Computed properties of NdZnIn3 (I4mm)

NdZnIn3 was derived from NdCuGa3 (I4mm) by replacing Ga by In, then replacing Cu by Zn.

PBEsol: plane-wave DFT (VASP), gave the structure
HSE06: hybrid DFT (our DFT code), at the PBEsol geometry
PBEsol+U: plane-wave DFT (our DFT code; an effective U of 6 eV on Nd f (orthogonalised atomic orbitals)), at the PBEsol geometry

Computing times, on virtual CPUs of a shared AMD EPYC server
Method | k-points | One run
PBEsol (VASP) | 8×8×8 | not given
PBEsol+U (our DFT code) | 8×8×8 | 2.1 min on 1 CPU
r2SCAN (VASP) | 8×8×8 | not given
mBEEF (VASP) | 8×8×8 | not given
HSE06 (our DFT code) | 7×7×7 | 9.2 min on 8 CPUs
One run is the wall time to compute the 5-atom cell from scratch, at fixed geometry with those k-points, plus any analysis of its bands, orbitals and charges, which differs between methods.

PBEsol: Without U the 4f levels lie too near the Fermi level. HSE06: An open 4f shell can settle in one of several states, which need not be the lowest. PBEsol+U: An open 4f shell can settle in one of several states, which need not be the lowest. HSE06 tends to make a metal's bands too wide and its moments too large, so a GGA is often nearer to measurement. The density of states is a broadened average over interpolated bands, and can be 20% or more from the value at the Fermi level itself. The spins were started parallel, and another order may lie lower.

Formation energy (eV/atom): PBEsol gives −0.329
Spin moment per atom (μB): PBEsol gives 0.72, HSE06 gives 0.64, PBEsol+U gives 0.64
Volume per atom (Å³): PBEsol gives 23.92
Density of states at E_F (states/eV per atom): PBEsol gives 1.47, HSE06 gives 0.35, PBEsol+U gives 0.89

It has no band gap in PBEsol, and the states at the Fermi level are mainly Nd f. It has none in HSE06 either. PBEsol in our DFT code has no result, as it didn't converge within the allowed steps. r2SCAN in our DFT code has no result, as it didn't converge within the allowed steps.

At 0 K, the machine-learned potential PET-OMat-S finds a vibration that is very soft or unstable.

The crystal is tetragonal (I4mm). Its primitive cell in fractional coordinates:
a, b, c = 4.528, 4.528, 6.654 Å; α, β, γ = 109.89°, 70.11°, 90°
Zn 0.3862 0.6138 0.2276
In 0.6023 0.3977 0.7954
In 0.7601 0.7399 0.4798
In 0.2601 0.2399 0.4798
Nd 0.9976 0.0024 0.0048